Crystal record: HfZrVTiO8 (Pm)

HfZrVTiO8 was derived from HfZr2TiO8 (Pm; itself made from TiO2 by substitution) by replacing 50% of the Zr by V in an ordered pattern.

We optimised the atoms and lattice with plane-wave PBEsol in VASP, keeping the symmetry. For comparison we relaxed it with the machine-learned potential MACE-MPA-0.

Computing times, on virtual CPUs of a shared server
Method | k-points | One run
PBEsol (VASP) | 5×8×4 | 4.7 min on 8 CPUs
MACE-MPA-0 | n/a | under 1 s on 1 CPU
One run is the wall time to compute the 12-atom cell from scratch, at fixed geometry with those k-points, plus any analysis of its bands, orbitals and charges, which differs between methods.

The spins were started parallel, and another order may lie lower.

The crystal is monoclinic, Pm (No. 6), with a = 6.167 Å, b = 3.833 Å, c = 9.240 Å, β = 92.1°. Its sites are O 1b (0.485, 1/2, 0.916), 1a (0.257, 0, 0.759), 1b (0.748, 1/2, 0.239), 1a (0.509, 0, 0.077), 1b (0.940, 1/2, 0.577), 1a (0.741, 0, 0.782), 1b (0.260, 1/2, 0.227), 1a (0.057, 0, 0.421); Ti 1b (0.501, 1/2, 0.125); V 1a (0.501, 0, 0.873); Zr 1a (0.989, 0, 0.649); Hf 1b (0.013, 1/2, 0.354). Hf has 5 O at 1.91 to 2.13 Å; Zr has 5 O at 1.91 to 2.16 Å; Ti has 5 O at 1.79 to 1.97 Å.

Property | PBEsol | MACE-MPA-0
Band gap (eV) | 0.11 | n/a
Formation energy (eV/atom) | −3.062 | n/a
Spin moment per atom (μB) | 0.08 | n/a
Volume per atom (Å³) | 18.19 | 19.20
Bulk modulus (GPa) | n/a | 88

The PBEsol gap is so narrow that the bands may be crossed or inverted.

At 0 K, MACE-MPA-0 finds no imaginary vibration in a supercell of 48 atoms. Its PBEsol energy of mixing from HfZr2TiO8 and HfV2TiO8 in the Pm structure is +11 meV/atom.